Relaxed structures: Fe4Co5

Films of Fe4Co5 were cut with (100) or (110) faces. Each has the bulk's composition, and bare surfaces. The in-plane lattice was held at the bulk's, and all atoms relaxed.

Fe4Co5 (I4/mmm), spin-polarized, relaxed in r2SCAN+rVV10:
{"group": "I4/mmm", "cell": {"a": 8.475, "c": 2.813}, "sites": [["Co", "2a", 0, 0, 0], ["Co", "8i", 0, 0.3331, 0], ["Fe", "8h", 0.1652, 0.1652, 0.5]]}

The (100) surface of Fe4Co5 (I4/mmm), 8.4 Å film, spin-polarized, relaxed in r2SCAN:
18
Lattice="2.8222 0 0 0 8.5032 0 0 0 20.0153" pbc="T T F"
Co 0 0 6.516
Fe 0 2.674 6.528
Fe 0 5.829 6.528
Co 1.411 4.252 7.784
Co 1.411 1.4 7.901
Co 1.411 7.103 7.901
Fe 0 2.849 9.28
Fe 0 5.654 9.28
Co 0 0 9.368
Co 1.411 4.252 10.647
Fe 1.411 1.403 10.735
Fe 1.411 7.101 10.735
Co 0 2.851 12.115
Co 0 5.652 12.115
Co 0 0 12.232
Fe 1.411 1.577 13.487
Co 1.411 4.252 13.499
Fe 1.411 6.926 13.487

The (100) surface of Fe4Co5 (I4/mmm), 8.4 Å film, spin-polarized, relaxed in PBEsol:
18
Lattice="2.7955 0 0 0 8.3833 0 0 0 20.0153" pbc="T T F"
Fe 0 2.736 6.563
Fe 0 5.647 6.563
Co 0 0 6.673
Co 1.398 1.44 7.879
Co 1.398 4.192 7.866
Co 1.398 6.943 7.879
Co 0 0 9.319
Fe 0 2.812 9.342
Fe 0 5.571 9.342
Fe 1.398 1.38 10.674
Co 1.398 4.192 10.696
Fe 1.398 7.004 10.674
Co 0 0 12.149
Co 0 2.752 12.137
Co 0 5.632 12.137
Co 1.398 4.192 13.343
Fe 1.398 1.456 13.452
Fe 1.398 6.928 13.452

The (100) surface of Fe4Co5 (I4/mmm), 8.4 Å film, spin-polarized, relaxed in r2SCAN+rVV10:
18
Lattice="2.8125 0 0 0 8.4746 0 0 0 20.0153" pbc="T T F"
Co 0 0 6.52
Fe 0 2.668 6.531
Fe 0 5.807 6.531
Co 1.406 4.237 7.79
Co 1.406 1.395 7.905
Co 1.406 7.079 7.905
Fe 0 2.839 9.282
Fe 0 5.635 9.282
Co 0 0 9.368
Co 1.406 4.237 10.647
Fe 1.406 1.398 10.733
Fe 1.406 7.077 10.733
Co 0 2.842 12.11
Co 0 5.633 12.11
Co 0 0 12.225
Fe 1.406 1.57 13.485
Co 1.406 4.237 13.495
Fe 1.406 6.905 13.485

The (110) surface of Fe4Co5 (I4/mmm), 11.9 Å film, spin-polarized, relaxed in r2SCAN:
18
Lattice="2.8222 0 0 -1.4111 6.0127 0 0 0 22.8809" pbc="T T F"
Fe 0 0 6.419
Co 1.411 2.016 6.508
Co 0 3.996 6.508
Co 1.411 0 8.419
Fe 0 1.978 8.43
Fe 1.411 4.035 8.43
Fe 0 0 10.417
Co 1.411 2.002 10.44
Co 0 4.01 10.44
Co 0 2.002 12.441
Co 1.411 4.01 12.441
Fe 1.411 0 12.464
Co 0 0 14.462
Fe 1.411 1.978 14.451
Fe 0 4.035 14.451
Co 0 2.016 16.373
Co 1.411 3.996 16.373
Fe 1.411 0 16.462

The (110) surface of Fe4Co5 (I4/mmm), 11.9 Å film, spin-polarized, relaxed in PBEsol:
18
Lattice="2.7955 0 0 -1.3977 5.9279 0 0 0 22.8809" pbc="T T F"
Fe 0 0 6.458
Co 1.398 1.974 6.586
Co 0 3.954 6.586
Co 1.398 0 8.45
Fe 0 1.964 8.477
Fe 1.398 3.963 8.477
Fe 0 0 10.448
Co 1.398 1.965 10.443
Co 0 3.963 10.443
Fe 1.398 0 12.433
Co 0 1.965 12.438
Co 1.398 3.963 12.438
Co 0 0 14.431
Fe 1.398 1.964 14.404
Fe 0 3.963 14.404
Co 0 1.974 16.295
Co 1.398 3.954 16.295
Fe 1.398 0 16.423

The (110) surface of Fe4Co5 (I4/mmm), 11.9 Å film, spin-polarized, relaxed in r2SCAN+rVV10:
18
Lattice="2.8125 0 0 -1.4063 5.9925 0 0 0 22.8809" pbc="T T F"
Fe 0 0 6.428
Co 1.406 2.009 6.519
Co 0 3.983 6.519
Co 1.406 0 8.428
Fe 0 1.972 8.44
Fe 1.406 4.02 8.44
Fe 0 0 10.421
Co 1.406 1.996 10.443
Co 0 3.997 10.443
Co 0 1.996 12.438
Co 1.406 3.997 12.438
Fe 1.406 0 12.46
Fe 1.406 1.972 14.441
Fe 0 4.02 14.441
Co 0 0 14.453
Co 0 2.009 16.362
Co 1.406 3.983 16.362
Fe 1.406 0 16.453
